Relaxed structures: Ca2Pt3AlGe4

One point defect at a time was put into Ca2Pt3AlGe4: Ca vacancy; Pt vacancy (4-fold site). The perfect cell has 30 atoms. Its lattice was held, and the atoms relaxed.

Ca2Pt3AlGe4 (P-4m2), relaxed in r2SCAN:
{"group": "P-4m2", "cell": {"a": 4.154, "c": 10.873}, "sites": [["Al", "1b", 0.5, 0.5, 0], ["Ca", "2g", 0, 0.5, 0.7505], ["Ge", "1c", 0.5, 0.5, 0.5], ["Ge", "1d", 0, 0, 0.5], ["Ge", "2g", 0, 0.5, 0.1432], ["Pt", "1a", 0, 0, 0], ["Pt", "2g", 0, 0.5, 0.3707]]}

Ca2Pt3AlGe4 (P-4m2), relaxed in PBEsol:
{"group": "P-4m2", "cell": {"a": 4.121, "c": 10.899}, "sites": [["Al", "1b", 0.5, 0.5, 0], ["Ca", "2g", 0, 0.5, 0.7517], ["Ge", "1c", 0.5, 0.5, 0.5], ["Ge", "1d", 0, 0, 0.5], ["Ge", "2g", 0, 0.5, 0.1437], ["Pt", "1a", 0, 0, 0], ["Pt", "2g", 0, 0.5, 0.3691]]}

A neutral Ca vacancy in Ca2Pt3AlGe4 (P-4m2), 30-atom cell, relaxed in r2SCAN:
29
Lattice="4.1541 4.1541 0 -8.3082 4.1541 0 0 0 10.8733" pbc="T T T"
Al -1.988 2.056 0.041
Al 1.988 2.098 0.041
Pt -4.154 4.154 0.018
Al -2.077 6.231 0.014
Ge -2.03 4.129 1.556
Ge -6.278 4.179 1.556
Ge 2.077 4.154 1.579
Ca -4.14 2.073 2.691
Ca -4.168 6.235 2.691
Pt -6.208 4.124 4.033
Pt -2.1 4.185 4.033
Pt 2.077 4.154 4.051
Ge -2.082 2.091 5.395
Ge -0.009 4.164 5.407
Ge -6.226 6.217 5.395
Ge -4.145 8.299 5.407
Ge -4.154 4.154 5.455
Ge -2.077 6.231 5.466
Pt 0 2.077 6.796
Pt -4.15 2.081 6.866
Pt -4.158 6.227 6.866
Ca 2.077 4.154 8.136
Ca -6.232 4.145 8.175
Ca -2.076 4.163 8.175
Ge 0 2.077 9.273
Ge -4.116 2.079 9.352
Ge -4.193 6.229 9.352
Pt -0.016 0.012 10.846
Pt 0.016 4.142 10.846

A neutral Ca vacancy in Ca2Pt3AlGe4 (P-4m2), 30-atom cell, relaxed in PBEsol:
29
Lattice="4.1206 4.1206 0 -8.2412 4.1206 0 0 0 10.8994" pbc="T T T"
Al -1.992 2.032 0.028
Al 1.992 2.088 0.028
Pt -4.121 4.121 0.023
Al -2.06 6.181 0.016
Ge -2.001 4.085 1.563
Ge 2.06 4.121 1.601
Ge -6.241 4.156 1.563
Ca -4.112 2.063 2.685
Ca -4.129 6.178 2.685
Pt -6.159 4.093 4.023
Pt -2.082 4.148 4.023
Pt 2.06 4.121 4.051
Ge -2.067 2.075 5.413
Ge -0.01 4.131 5.423
Ge -6.175 6.166 5.413
Ge -4.111 8.23 5.423
Ge -4.121 4.121 5.463
Ge -2.06 6.181 5.475
Pt 0 2.06 6.832
Pt -4.119 2.066 6.896
Pt -4.123 6.175 6.896
Ca -6.184 4.112 8.208
Ca -2.057 4.129 8.208
Ca 2.06 4.121 8.167
Ge 0 2.06 9.296
Ge -4.09 2.067 9.362
Ge -4.151 6.175 9.362
Pt 0.031 4.117 10.873
Pt 4.089 4.124 10.873

A neutral Pt vacancy (4-fold site) in Ca2Pt3AlGe4 (P-4m2), 30-atom cell, relaxed in r2SCAN:
{"group": "C222", "cell": {"a": 5.875, "b": 17.624, "c": 10.873}, "sites": [["Al", "2b", 0, 0.5, 0], ["Al", "4g", 0, 0.1707, 0], ["Ca", "4k", 0.25, 0.25, 0.7443], ["Ca", "8l", 0.2498, 0.0832, 0.2468], ["Ge", "2c", 0, 0.5, 0.5], ["Ge", "2d", 0, 0, 0.5], ["Ge", "4h", 0, 0.164, 0.5], ["Ge", "4h", 0, 0.3363, 0.5], ["Ge", "4k", 0.25, 0.25, 0.1496], ["Ge", "8l", 0.2456, 0.4134, 0.8621], ["Pt", "4g", 0, 0.3258, 0], ["Pt", "4k", 0.25, 0.25, 0.3764], ["Pt", "8l", 0.2497, 0.0815, 0.6338]]}

A neutral Pt vacancy (4-fold site) in Ca2Pt3AlGe4 (P-4m2), 30-atom cell, relaxed in PBEsol:
{"group": "C222", "cell": {"a": 5.827, "b": 17.482, "c": 10.899}, "sites": [["Al", "2b", 0, 0.5, 0], ["Al", "4g", 0, 0.1706, 0], ["Ca", "4k", 0.25, 0.25, 0.7462], ["Ca", "8l", 0.2491, 0.4166, 0.2463], ["Ge", "2c", 0, 0.5, 0.5], ["Ge", "2d", 0, 0, 0.5], ["Ge", "4h", 0, 0.1643, 0.5], ["Ge", "4h", 0, 0.336, 0.5], ["Ge", "4k", 0.25, 0.25, 0.1494], ["Ge", "8l", 0.2482, 0.4142, 0.8617], ["Pt", "4g", 0, 0.3268, 0], ["Pt", "4k", 0.25, 0.25, 0.3741], ["Pt", "8l", 0.2495, 0.0817, 0.6352]]}
